Computed properties of Ba4Pd4LiAg3Zn4 (R3m)

Ba4Pd4LiAg3Zn4 was modelled from BaPdAgZn (R3m) by replacing 25% of the Ag by Li in an ordered pattern.

Structure relaxed by r2SCAN in our DFT code. Relaxed separately: the hybrid HSE06 (our DFT code), PBEsol (our DFT code) and the machine-learned potential PET-OMat-S.

Computing times, on virtual CPUs of a shared AMD EPYC server
Method | k-points | One run
r2SCAN (our DFT code) | 5×5×5 | 3.2 min on 1 CPU
PBEsol (our DFT code) | 5×5×5 | 2.9 min on 1 CPU
MGGAC (VASP) | 5×5×5 | not given
r2SCAN+D3(BJ)-ATM (our DFT code) | 5×5×5 | 1.9 min on 1 CPU
HSE06 (our DFT code) | 5×5×5 | 1.8 min on 12 CPUs
PET-OMat-S | n/a | under 1 s on 1 CPU
One run is the wall time to compute the 16-atom cell from scratch, at fixed geometry with those k-points, plus any analysis of its bands, orbitals and charges, which differs between methods.

HSE06 tends to make a metal's bands too wide and its moments too large, so a GGA is often nearer to measurement. The density of states is a broadened average over interpolated bands, and can be 20% or more from the value at the Fermi level itself.

data_Ba4Pd4LiAg3Zn4
_symmetry_space_group_name_H-M 'R3m'
_symmetry_Int_Tables_number 160
_cell_length_a 9.027
_cell_length_b 9.027
_cell_length_c 16.837
_cell_angle_alpha 90
_cell_angle_beta 90
_cell_angle_gamma 120
loop_
_atom_site_label
_atom_site_fract_x
_atom_site_fract_y
_atom_site_fract_z
Zn1 0.3332 0.1666 0.1808
Zn2 0 0 0.5078
Pd1 0.5025 0.0051 0.1944
Pd2 0 0 0.201
Li1 0 0 0.8194
Ag1 0.1663 0.3326 0.1372
Ba1 0 0 0.0028
Ba2 0.1644 0.3289 0.3316

Property | Method and value
Formation energy (eV/atom) | r2SCAN gives −0.426, HSE06 gives −0.470, PBEsol gives −0.382, PET-OMat-S gives −0.411
Volume per atom (Å³) | r2SCAN gives 24.75, HSE06 gives 25.38, PBEsol gives 23.81, PET-OMat-S gives 25.51
Bulk modulus (GPa) | PET-OMat-S gives 41
Density of states within 0.4 eV of E_F (states/eV per atom) | r2SCAN gives 0.41, HSE06 gives 0.37, PBEsol gives 0.43

It has no band gap in r2SCAN. It has none in HSE06 either.

At 0 K, PET-OMat-S finds no imaginary vibration at the zone centre. Its r2SCAN energy of mixing from BaPdAgZn and BaPdLiZn in the R3m structure is −7 meV/atom.